Crystal record: KHg2Cl5 (Immm)

KHg2Cl5 was modelled from KCd2F5 (Immm) by replacing Cd by Hg, then replacing F by Cl.

Method
Structure relaxed by r2SCAN in the program VASP. Also run on that structure: the hybrid HSE06 (VASP). Relaxed separately: PBEsol (Quantum ESPRESSO).

Computing times, on virtual CPUs of a shared AMD EPYC server
Method | k-points | One run
r2SCAN (VASP) | 6×6×6 | not given
r2SCAN (GPAW) | 6×6×6 | 15 min on 8 CPUs
PBEsol (Quantum ESPRESSO) | 6×6×6 | not given
r2SCAN+D4 (VASP) | 6×6×6 | not given
DSH (VASP) | 3×3×3 | not given
HSE06 (VASP) | 4×4×4 | not given
One run is the wall time to compute the 8-atom cell from scratch, at fixed geometry with those k-points, plus any analysis of its bands, orbitals and charges, which differs between methods. One run of DSH (VASP) leaves out the run for its permittivity. Semilocal runs correct the energies, forces and stresses of HSE06 (VASP) for a coarse k-mesh, and a single run's time leaves them out.

A machine-learned potential finds that this structure, once disturbed, distorts and gains at least 123 meV per atom. Relaxed with r2SCAN (GPAW) in place of r2SCAN (VASP), this cell has proportions that differ by 3%, so its geometry is uncertain. Spin-orbit coupling is left out of the properties listed below, though the crystal holds Hg. The HSE06 k-mesh is coarse, which can put its gap about 0.05 eV off.

Structure
data_KHg2Cl5
_symmetry_space_group_name_H-M 'Immm'
_symmetry_Int_Tables_number 71
_cell_length_a 4.387
_cell_length_b 7.045
_cell_length_c 13.285
_cell_angle_alpha 90
_cell_angle_beta 90
_cell_angle_gamma 90
loop_
_atom_site_label
_atom_site_fract_x
_atom_site_fract_y
_atom_site_fract_z
Cl1 0 0.5 0
Cl2 0 0.2628 0.3495
K1 0 0 0
Hg1 0 0.5 0.1957

Hg has 7 Cl at 2.60 to 2.93 Å.

Properties
Property | r2SCAN | HSE06 | PBEsol
Band gap (eV) | 1.63 | 2.43 | 1.20
Formation energy (eV/atom) | −1.029 | n/a | −0.905
Volume per atom (Å³) | 25.66 | n/a | 24.83
Harmonic-mean electron mass (m_e) | 0.330 | 0.332 | 0.278
Highest TO phonon at Γ (cm⁻¹) | n/a | n/a | 252

In r2SCAN the gap is nearly direct; the valence edge is mainly Cl p; the conduction edge is mainly Hg s. The hybrid DSH in the program VASP disagrees on the band gap, giving 3.26 eV. MS-PBEl in the program VASP has no result, as it relaxes the crystal to another structure.

Stability
At 0 K, r2SCAN finds a vibration that is very soft or unstable.